Relaxed structures: La2Ir2Ni

In La2Ir2Ni, one Ir atom in 12 was replaced by Co, Ag or Pt. All runs used one cell of 30 atoms, in which the atoms and the lattice relaxed.

La2Ir2Ni (C2/m), relaxed in r2SCAN:
{"group": "C2/m", "cell": {"a": 7.104, "b": 8.657, "c": 4.278, "beta": 126.96}, "sites": [["Ir", "4i", 0.2411, 0, 0.2403], ["La", "4g", 0, 0.305, 0], ["Ni", "2c", 0, 0, 0.5]]}

La2Ir2Ni (C2/m), relaxed in PBEsol:
{"group": "C2/m", "cell": {"a": 7.021, "b": 8.562, "c": 4.259, "beta": 127.3}, "sites": [["Ir", "4i", 0.2441, 0, 0.2437], ["La", "4g", 0, 0.3036, 0], ["Ni", "2c", 0, 0, 0.5]]}

Co substituting for Ir in La2Ir2Ni (C2/m), 1 in 12, relaxed in r2SCAN:
30
Lattice="8.5393 -0.0023 0 0 0 8.6521 -2.1326 -8.4684 -4.326" pbc="T T T"
La -0.018 -5.653 -2.652
La 4.291 -5.658 -2.652
La -2.128 -8.453 -1.701
La 2.133 -8.462 -1.693
Ir 0.004 -7.001 0
Ir 4.266 -7.027 0
Ni 6.406 -5.654 0
Ni 2.137 -5.647 0
Ir -0.001 -4.27 0
Ir 4.276 -4.296 0
Ir 4.269 -1.367 0
Ir -0.001 -1.303 0
La -2.128 -8.453 1.701
La 2.133 -8.462 1.693
La 2.137 -2.828 1.685
La 6.404 -2.814 1.685
La -0.018 -5.653 2.652
La 4.291 -5.658 2.652
Ni -0.03 -8.404 4.326
Ni 4.304 -8.402 4.326
Co 6.41 -7.2 4.326
Ir 2.137 -7.106 4.326
Ir 6.403 -4.251 4.326
Ir 2.134 -4.198 4.326
Ni 0 -2.823 4.326
Ni 4.271 -2.824 4.326
Ir 2.133 -1.466 4.326
Ir 6.409 -1.488 4.326
La 2.137 -2.828 6.967
La 6.404 -2.814 6.967

Co substituting for Ir in La2Ir2Ni (C2/m), 1 in 12, relaxed in PBEsol:
30
Lattice="8.5049 -0.0022 0 0 0 8.5572 -2.1241 -8.3229 -4.2786" pbc="T T T"
La -0.019 -5.56 -2.611
La 4.274 -5.565 -2.611
La 2.125 -8.319 -1.684
La 6.384 -8.306 -1.696
Ir 0.004 -6.895 0
Ir 4.249 -6.922 0
Ni 6.381 -5.554 0
Ni 2.128 -5.548 0
Ir 0 -4.171 0
Ir 4.258 -4.204 0
Ir 4.252 -1.357 0
Ir -0.002 -1.293 0
La 2.125 -8.319 1.684
La 6.384 -8.306 1.696
La 2.129 -2.78 1.68
La 6.378 -2.767 1.68
La -0.019 -5.56 2.611
La 4.274 -5.565 2.611
Ni -0.029 -8.269 4.279
Ni 4.285 -8.267 4.279
Ir 2.127 -6.966 4.279
Co 6.384 -7.037 4.279
Ir 6.377 -4.203 4.279
Ir 2.127 -4.14 4.279
Ni -0.001 -2.78 4.279
Ni 4.254 -2.779 4.279
Ir 2.123 -1.42 4.279
Ir 6.385 -1.448 4.279
La 2.129 -2.78 6.877
La 6.378 -2.767 6.877

Ag substituting for Ir in La2Ir2Ni (C2/m), 1 in 12, relaxed in r2SCAN:
30
Lattice="8.6037 0.001 0 0 0 8.6904 -2.1519 -8.5142 -4.3452" pbc="T T T"
La 0.102 -5.656 -2.615
La 4.196 -5.65 -2.619
Ir 0.002 -7.006 0
Ir 4.298 -7.034 0
Ni 6.452 -5.654 0
Ni 2.148 -5.635 0
Ir 4.3 -4.287 0
Ir -0.002 -4.242 0
Ir -0.001 -1.356 0
Ir 4.312 -1.393 0
Ni 2.149 -0.091 0
Ni 6.466 -0.111 0
La 6.443 -2.888 1.717
La 2.156 -2.789 1.701
La 0.102 -5.656 2.615
La 4.196 -5.65 2.619
La 4.315 -0.013 2.663
La 8.587 -0.038 2.714
Ir 2.163 -7.169 4.345
Ag 6.452 -7.051 4.345
Ir 2.155 -4.182 4.345
Ir 6.446 -4.231 4.345
Ni 0 -2.855 4.345
Ni 4.298 -2.838 4.345
Ir 2.143 -1.45 4.345
Ir 6.457 -1.503 4.345
La 4.315 -0.013 6.027
La 8.587 -0.038 5.976
La 6.443 -2.888 6.973
La 2.156 -2.789 6.99

Ag substituting for Ir in La2Ir2Ni (C2/m), 1 in 12, relaxed in PBEsol:
30
Lattice="8.5629 0.0014 0 0 0 8.6019 -2.1422 -8.3673 -4.301" pbc="T T T"
La 0.091 -5.557 -2.581
La 4.187 -5.555 -2.585
Ir 0.003 -6.908 0
Ir 4.277 -6.94 0
Ni 6.422 -5.56 0
Ni 2.138 -5.539 0
Ir -0.004 -4.152 0
Ir 4.282 -4.202 0
Ir -0.003 -1.354 0
Ir 4.29 -1.392 0
Ni 2.142 -0.082 0
Ni 6.429 -0.095 0
La 6.41 -2.83 1.709
La 2.149 -2.747 1.695
La 0.091 -5.557 2.581
La 4.187 -5.555 2.585
La 4.292 -0.007 2.62
La 8.55 -0.037 2.673
Ir 2.148 -7.024 4.301
Ag 6.422 -6.93 4.301
Ir 6.42 -4.168 4.301
Ir 2.141 -4.131 4.301
Ni 0.001 -2.795 4.301
Ni 4.277 -2.789 4.301
Ir 6.421 -1.452 4.301
Ir 2.138 -1.407 4.301
La 8.55 -0.037 5.929
La 4.292 -0.007 5.982
La 6.41 -2.83 6.893
La 2.149 -2.747 6.907

Pt substituting for Ir in La2Ir2Ni (C2/m), 1 in 12, relaxed in r2SCAN:
30
Lattice="8.5726 -0.0017 0 0 0 8.6652 -2.1415 -8.5154 -4.3326" pbc="T T T"
La 0.043 -5.675 -2.631
La 4.246 -5.674 -2.633
Ir -0.001 -7.027 0
Ir 4.289 -7.039 0
Ni 2.143 -5.661 0
Ni 6.431 -5.663 0
Ir 0.003 -4.273 0
Ir 4.286 -4.297 0
Ir 4.288 -1.372 0
Ir -0.001 -1.345 0
Ni 2.143 -0.054 0
Ni 6.431 -0.064 0
La 6.428 -2.863 1.702
La 2.146 -2.823 1.695
La 0.043 -5.675 2.631
La 4.246 -5.674 2.633
La 4.291 -0.008 2.65
La 8.567 -0.017 2.669
Ir 2.149 -7.154 4.333
Pt 6.43 -7.09 4.333
Ir 2.144 -4.199 4.333
Ir 6.428 -4.221 4.333
Ni 0.001 -2.844 4.333
Ni 4.286 -2.84 4.333
Ir 2.141 -1.463 4.333
Ir 6.434 -1.485 4.333
La 4.291 -0.008 6.015
La 8.567 -0.017 5.997
La 6.428 -2.863 6.963
La 2.146 -2.823 6.97

Pt substituting for Ir in La2Ir2Ni (C2/m), 1 in 12, relaxed in PBEsol:
30
Lattice="8.5332 -0.0012 0 0 0 8.573 -2.1322 -8.3753 -4.2865" pbc="T T T"
La 0.039 -5.582 -2.594
La 4.229 -5.58 -2.596
Ir -0.001 -6.932 0
Ir 4.268 -6.944 0
Ni 2.133 -5.567 0
Ni 6.401 -5.571 0
Ir 0.002 -4.188 0
Ir 4.268 -4.211 0
Ir 4.267 -1.376 0
Ir -0.001 -1.347 0
Ni 6.399 -0.057 0
Ni 2.135 -0.049 0
La 2.135 -2.778 1.689
La 6.398 -2.813 1.694
La 0.039 -5.582 2.594
La 4.229 -5.58 2.596
La 4.271 -0.006 2.608
La 8.528 -0.015 2.627
Ir 2.138 -7.02 4.286
Pt 6.4 -6.964 4.286
Ir 6.4 -4.164 4.286
Ir 2.133 -4.147 4.286
Ni 0.001 -2.791 4.286
Ni 4.266 -2.791 4.286
Ir 2.133 -1.419 4.286
Ir 6.402 -1.439 4.286
La 8.528 -0.015 5.946
La 4.271 -0.006 5.965
La 2.135 -2.778 6.884
La 6.398 -2.813 6.879
